Computed properties of GaB2As2Sb (P3m1)

This crystal was modelled from GaAl2P2Sb (P3m1; itself made from AlP by substitution) by replacing P by As, then replacing Al by B.

How was it computed?
LDA: plane-wave DFT (VASP), gave the structure
B3PW91: hybrid DFT (PySCF), at the LDA geometry
PET-OMAD-S: machine-learned potential, relaxed for itself

Computing times, on virtual CPUs of a shared server
Method | k-points | One run
LDA (VASP) | 7×7×3 | not given
r2SCAN (VASP) | 7×7×3 | not given
B3PW91 (PySCF) | 4×4×2 | 38 min on 1 CPU
PET-OMAD-S | n/a | under 1 s on 1 CPU
One run is the wall time to compute the 6-atom cell from scratch, at fixed geometry with those k-points, plus any analysis of its bands, orbitals and charges, which differs between methods.

Where are the atoms?
data_GaB2As2Sb
_symmetry_space_group_name_H-M 'P3m1'
_symmetry_Int_Tables_number 156
_cell_length_a 3.667
_cell_length_b 3.667
_cell_length_c 9.092
_cell_angle_alpha 90
_cell_angle_beta 90
_cell_angle_gamma 120
loop_
_atom_site_label
_atom_site_fract_x
_atom_site_fract_y
_atom_site_fract_z
B1 0.6667 0.3333 0.3321
B2 0.3333 0.6667 0.6642
As1 0.6667 0.3333 0.1059
As2 0 0 0.7334
Ga1 0 0 0.9993
Sb1 0.3333 0.6667 0.4151

What does the calculation predict?
Band gap (eV): LDA gives 0.18, B3PW91 gives 1.37
Formation energy (eV/atom): LDA gives 0.165, PET-OMAD-S gives 0.153
Volume per atom (Å³): LDA gives 17.65, PET-OMAD-S gives 17.95
Bulk modulus (GPa): LDA gives 102, PET-OMAD-S gives 91

The LDA gap is so narrow that the bands may be crossed or inverted.

What is known of its stability?
At 0 K, LDA finds no imaginary vibration at the zone centre. In LDA it is unstable against its elements.